Relaxed structures: KLiNb2O6

Superlattices of KLiNb2O6 and KLiTa2O6 were built with (0001) interfaces. Each has n planes of Nb and then n of Ta, and n was varied. Indices refer to the conventional cell of the ordered crystal (R3). Each stands free: its atoms and lattice relaxed, so the two kinds of layer share one in-plane lattice. The two pure crystals are given unstrained, in the same structure.

KLiTaNbO6 (R3), 1 + 1 superlattice, relaxed in PBEsol:
{"group": "R3", "cell": {"a": 5.558, "c": 13.942}, "sites": [["K", "3a", 0, 0, 0.2548], ["Li", "3a", 0, 0, 0.6988], ["Nb", "3a", 0, 0, 0.4993], ["O", "9b", 0.0017, 0.4612, 0.7643], ["O", "9b", 0.0105, 0.5237, 0.269], ["Ta", "3a", 0, 0, 0.0037]]}

KLiTaNbO6 (R3), 2 + 2 superlattice, unstable to distortion according to a learned potential, relaxed in PBEsol:
{"group": "R3", "cell": {"a": 5.543, "c": 27.841}, "sites": [["K", "3a", 0, 0, 0.3722], ["K", "3a", 0, 0, 0.8732], ["Li", "3a", 0, 0, 0.1493], ["Li", "3a", 0, 0, 0.6491], ["Nb", "3a", 0, 0, 0.7503], ["Nb", "3a", 0, 0, 0.9983], ["O", "9b", 0.0011, 0.4486, 0.6181], ["O", "9b", 0.0017, 0.4528, 0.118], ["O", "9b", 0.0097, 0.527, 0.3659], ["O", "9b", 0.0109, 0.5275, 0.8657], ["Ta", "3a", 0, 0, 0.2501], ["Ta", "3a", 0, 0, 0.498]]}
